Computed properties of K4LiCuAsSb (Cm)

This crystal was derived from K4Cu2AsSb (Amm2) by replacing 50% of the Cu by Li in an ordered pattern.

The geometry is from PBEsol (VASP, 520 eV cutoff) under symmetry constraints. Values from the hybrid HSE06 (VASP), the machine-learned potential PET-OMat-S and r2SCAN (GPAW) follow a separate relaxation.

Computing times, on virtual CPUs of a shared AMD EPYC server
Method | k-points | One run
PBEsol (VASP) | 4×4×4 | not given
r2SCAN (GPAW) | 4×4×4 | 3 min on 8 CPUs
RS-DDH (VASP) | 2×2×2 | not given
HSE06 (VASP) | 3×3×3 | not given
PET-OMat-S | n/a | under 1 s on 1 CPU
One run is the wall time to compute the 8-atom cell from scratch, at fixed geometry with those k-points, plus any analysis of its bands, orbitals and charges, which differs between methods. One run of RS-DDH (VASP) leaves out the run for its permittivity. Semilocal runs correct the energies, forces and stresses of HSE06 (VASP) for a coarse k-mesh, and a single run's time leaves them out.

Spin-orbit coupling is left out of the properties listed below, though the crystal holds Sb. The HSE06 k-mesh is coarse, which can put its gap about 0.05 eV off.

Band gap (eV): PBEsol gives 1.01, HSE06 gives 1.58, r2SCAN gives 1.42
Formation energy (eV/atom): PBEsol gives −0.386, HSE06 gives −0.486, PET-OMat-S gives −0.411
Volume per atom (Å³): PBEsol gives 30.65, HSE06 gives 31.78, PET-OMat-S gives 32.12, r2SCAN gives 31.28
Bulk modulus (GPa): PBEsol gives 19, PET-OMat-S gives 17, r2SCAN gives 19
Harmonic-mean electron mass (m_e): PBEsol gives 0.220
Shear modulus (GPa): PBEsol gives 9, PET-OMat-S gives 10, r2SCAN gives 10

In PBEsol the gap is indirect; the valence edge is mainly Cu d, As p and Sb p.

At 0 K, PBEsol finds no imaginary vibration at the zone centre. Its PBEsol energy of mixing from K4Cu2AsSb and K4Li2AsSb in the Amm2 structure is −6 meV/atom.

The crystal is monoclinic (Cm). Its primitive cell in extended XYZ format, in Å:
8
Lattice="5.9913 0 0.1301 0.082 5.1107 4.0056 0.082 -5.1107 4.0056" pbc="T T T"
K 6.034 -3.432 4.202
K 6.034 3.432 4.202
K 3.067 1.788 2.386
K 3.067 -1.788 2.386
Li 1.747 0 5.363
Cu 4.528 0 5.502
As 3.185 0 7.379
Sb 5.991 0 3.47